Relaxed structures: ZrMoSe4

In ZrMoSe4, every Se atom was replaced by S or Te. Each began in the structure of ZrMoSe4, and the atoms and the lattice relaxed within its symmetry.

ZrMoSe4 (P-6m2), relaxed in r2SCAN+rVV10 (our DFT code):
{"group": "P-6m2", "cell": {"a": 3.499, "c": 13.007}, "sites": [["Mo", "1d", "1/3", "2/3", 0.5], ["Se", "2h", "1/3", "2/3", 0.133], ["Se", "2i", "2/3", "1/3", 0.3773], ["Zr", "1e", "2/3", "1/3", 0]]}

ZrMoSe4 (P-6m2), relaxed in rVV10 (VASP):
{"group": "P-6m2", "cell": {"a": 3.551, "c": 13.013}, "sites": [["Mo", "1d", "1/3", "2/3", 0.5], ["Se", "2h", "1/3", "2/3", 0.1351], ["Se", "2i", "2/3", "1/3", 0.3748], ["Zr", "1e", "2/3", "1/3", 0]]}

ZrMoS4 (P-6m2), relaxed in r2SCAN+rVV10 (our DFT code):
{"group": "P-6m2", "cell": {"a": 3.366, "c": 12.358}, "sites": [["Mo", "1d", "1/3", "2/3", 0.5], ["S", "2h", "1/3", "2/3", 0.1311], ["S", "2i", "2/3", "1/3", 0.3788], ["Zr", "1e", "2/3", "1/3", 0]]}

ZrMoS4 (P-6m2), relaxed in rVV10 (VASP):
{"group": "P-6m2", "cell": {"a": 3.407, "c": 12.292}, "sites": [["Mo", "1d", "1/3", "2/3", 0.5], ["S", "2h", "1/3", "2/3", 0.1331], ["S", "2i", "2/3", "1/3", 0.3764], ["Zr", "1e", "2/3", "1/3", 0]]}

ZrMoTe4 (P-6m2), relaxed in rVV10 (VASP):
{"group": "P-6m2", "cell": {"a": 3.784, "c": 14.084}, "sites": [["Mo", "1d", "1/3", "2/3", 0.5], ["Te", "2h", "1/3", "2/3", 0.1374], ["Te", "2i", "2/3", "1/3", 0.3747], ["Zr", "1e", "2/3", "1/3", 0]]}

ZrMoTe4 (P-6m2), relaxed in LDA (our DFT code):
{"group": "P-6m2", "cell": {"a": 3.614, "c": 13.696}, "sites": [["Mo", "1d", "1/3", "2/3", 0.5], ["Te", "2h", "1/3", "2/3", 0.1412], ["Te", "2i", "2/3", "1/3", 0.3728], ["Zr", "1e", "2/3", "1/3", 0]]}

ZrMoS4 (P-6m2), held on the lattice of ZrMoSe4, relaxed in r2SCAN+rVV10 (our DFT code):
{"group": "P-6m2", "cell": {"a": 3.499, "c": 13.003}, "sites": [["Mo", "1d", "1/3", "2/3", 0.5], ["S", "2h", "1/3", "2/3", 0.122], ["S", "2i", "2/3", "1/3", 0.387], ["Zr", "1e", "2/3", "1/3", 0]]}

ZrMoS4 (P-6m2), held on the lattice of ZrMoSe4, relaxed in rVV10 (VASP):
{"group": "P-6m2", "cell": {"a": 3.551, "c": 13.015}, "sites": [["Mo", "1d", "1/3", "2/3", 0.5], ["S", "2h", "1/3", "2/3", 0.1231], ["S", "2i", "2/3", "1/3", 0.3855], ["Zr", "1e", "2/3", "1/3", 0]]}
